Relaxed structures: CoNiB

In CoNiB, one Co atom in 8 was replaced by Al, Fe or Ga. All runs used one cell of 24 atoms, in which the atoms and the lattice relaxed.

CoNiB (Fdd2), relaxed in r2SCAN:
{"group": "Fdd2", "cell": {"a": 7.867, "b": 9.221, "c": 6.066}, "sites": [["B", "16b", 0.0502, 0.2724, 0.2209], ["Co", "16b", 0.0237, 0.3704, 0.4998], ["Ni", "16b", 0.0739, 0.3812, 0.9229]]}

Al substituting for Co in CoNiB (Fdd2), 1 in 8, relaxed in r2SCAN:
24
Lattice="-3.968 -4.6939 0.0584 -3.8893 4.6268 -0.0682 -0.0076 0.0837 -6.128" pbc="T T T"
Co -4.168 -3.481 -6.066
Ni -2.52 1.291 -5.082
Ni -5.298 -1.209 -4.997
B -3.521 -2.124 -4.846
B -4.332 2.152 -4.831
Co -1.848 -1.054 -4.608
Co -6.056 1.139 -4.646
Ni -3.352 3.547 -3.613
Ni -4.465 -3.4 -3.477
B -2.233 0.389 -3.322
B -5.652 -0.117 -3.231
Co -4.123 1.188 -3.133
Al -3.66 -1.153 -2.907
Ni -1.368 -1.134 -2.034
Ni -6.45 1.223 -1.94
B -3.546 2.497 -1.782
B -4.411 -2.654 -1.569
Co -5.734 -1.163 -1.587
Co -2.167 1.114 -1.547
Ni -3.382 -1.196 -0.455
Ni -4.487 1.041 -0.497
B -1.608 -0.245 -0.197
B -6.262 0.081 -0.171
Co -3.726 3.373 -0.074

Al substituting for Co in CoNiB (Fdd2), 1 in 8, relaxed in PBEsol:
24
Lattice="-3.9666 -4.6688 0.0683 -3.8891 4.603 -0.0792 -0.0085 0.0973 -6.1118" pbc="T T T"
Co -4.173 -3.452 -6.038
Ni -2.527 1.3 -5.075
Ni -5.296 -1.188 -4.993
B -3.522 -2.096 -4.831
B -4.334 2.15 -4.826
Co -1.842 -1.032 -4.588
Co -6.062 1.146 -4.629
Ni -3.348 3.539 -3.614
Ni -4.469 -3.378 -3.467
B -2.238 0.408 -3.315
B -5.647 -0.115 -3.226
Co -4.129 1.189 -3.129
Al -3.651 -1.14 -2.889
Ni -1.359 -1.124 -2.027
Ni -6.455 1.22 -1.942
B -3.544 2.491 -1.787
B -4.409 -2.644 -1.559
Co -5.728 -1.158 -1.581
Co -2.175 1.109 -1.535
Ni -4.493 1.036 -0.505
Ni -3.376 -1.187 -0.449
B -1.609 -0.248 -0.195
B -6.26 0.088 -0.176
Co -3.715 3.354 -0.075

Fe substituting for Co in CoNiB (Fdd2), 1 in 8, spin-polarized, relaxed in r2SCAN:
24
Lattice="-3.9609 -4.6671 0.0493 -3.9126 4.6257 -0.045 0.0034 0.0623 -6.0861" pbc="T T T"
Co -4.141 -3.43 -6.036
Ni -5.319 -1.181 -4.986
Ni -2.525 1.273 -5.046
B -4.329 2.141 -4.78
B -3.539 -2.085 -4.74
Co -1.8 -1.063 -4.574
Co -6.075 1.151 -4.576
Ni -4.49 -3.473 -3.471
Ni -3.355 3.537 -3.548
B -2.281 0.311 -3.279
B -5.587 -0.161 -3.205
Co -4.122 1.192 -3.08
Fe -3.7 -1.153 -2.942
Ni -1.39 -1.187 -2.008
Ni -6.482 1.212 -1.951
B -3.542 2.503 -1.736
B -4.387 -2.599 -1.622
Co -5.731 -1.146 -1.531
Co -2.155 1.108 -1.538
Ni -3.368 -1.158 -0.454
Ni -4.51 1.063 -0.484
B -1.582 -0.221 -0.192
B -6.296 0.142 -0.161
Co -3.742 3.401 -0.046

Fe substituting for Co in CoNiB (Fdd2), 1 in 8, spin-polarized, relaxed in PBEsol:
24
Lattice="-3.9324 -4.5879 0.008 -3.9309 4.5867 0.0076 0.0121 0.0002 -6.0578" pbc="T T T"
Co -3.724 3.396 -6.045
Ni -5.307 -1.207 -5.001
Ni -2.544 1.199 -5.012
B -3.53 -2.088 -4.709
B -4.314 2.083 -4.717
Co -1.755 -1.106 -4.535
Co -6.079 1.1 -4.527
Ni -4.515 -3.495 -3.499
Ni -3.341 3.501 -3.488
B -5.49 -0.215 -3.19
B -2.352 0.213 -3.207
Fe -3.727 -1.185 -3.017
Co -4.125 1.199 -3.016
Ni -1.384 -1.198 -1.979
Ni -6.479 1.195 -1.979
B -4.316 -2.499 -1.688
B -3.537 2.507 -1.683
Co -5.704 -1.109 -1.491
Co -2.157 1.105 -1.509
Ni -3.344 -1.093 -0.457
Ni -4.517 1.088 -0.464
B -1.57 -0.211 -0.172
B -6.293 0.209 -0.167
Co -4.125 -3.4 0.007

Ga substituting for Co in CoNiB (Fdd2), 1 in 8, relaxed in r2SCAN:
24
Lattice="-3.9601 -4.7141 0.0301 -3.8784 4.6443 -0.0471 -0.0131 0.0512 -6.1347" pbc="T T T"
Co -4.162 -3.527 -6.095
Ni -2.504 1.271 -5.073
Ni -5.305 -1.238 -5.026
B -3.522 -2.169 -4.875
B -4.319 2.132 -4.827
Co -6.036 1.115 -4.67
Co -1.85 -1.087 -4.62
Ni -3.353 3.523 -3.601
Ni -4.44 -3.468 -3.493
B -2.229 0.364 -3.313
B -5.677 -0.119 -3.244
Co -4.115 1.174 -3.124
Ga -3.678 -1.182 -2.952
Ni -1.374 -1.148 -2.03
Ni -6.419 1.217 -1.928
B -3.541 2.497 -1.771
B -4.396 -2.671 -1.593
Co -5.727 -1.171 -1.6
Co -2.15 1.123 -1.548
Ni -3.376 -1.208 -0.468
Ni -4.457 1.05 -0.483
B -1.612 -0.235 -0.196
B -6.241 0.079 -0.181
Co -3.72 3.392 -0.064

Ga substituting for Co in CoNiB (Fdd2), 1 in 8, relaxed in PBEsol:
24
Lattice="-3.9625 -4.6837 0.04 -3.8829 4.6162 -0.0583 -0.0143 0.0648 -6.1164" pbc="T T T"
Co -4.172 -3.492 -6.063
Ni -2.519 1.277 -5.069
Ni -5.305 -1.218 -5.018
B -3.524 -2.135 -4.856
B -4.326 2.129 -4.819
Co -1.843 -1.064 -4.596
Co -6.05 1.122 -4.649
Ni -3.351 3.514 -3.602
Ni -4.455 -3.441 -3.484
B -2.239 0.383 -3.306
B -5.672 -0.121 -3.239
Co -4.126 1.173 -3.116
Ga -3.669 -1.169 -2.93
Ni -1.366 -1.139 -2.023
Ni -6.438 1.212 -1.935
B -3.541 2.492 -1.776
B -4.402 -2.658 -1.583
Co -5.724 -1.162 -1.592
Co -2.162 1.115 -1.534
Ni -3.374 -1.191 -0.463
Ni -4.476 1.05 -0.494
B -1.609 -0.243 -0.195
B -6.247 0.089 -0.186
Co -3.711 3.37 -0.063
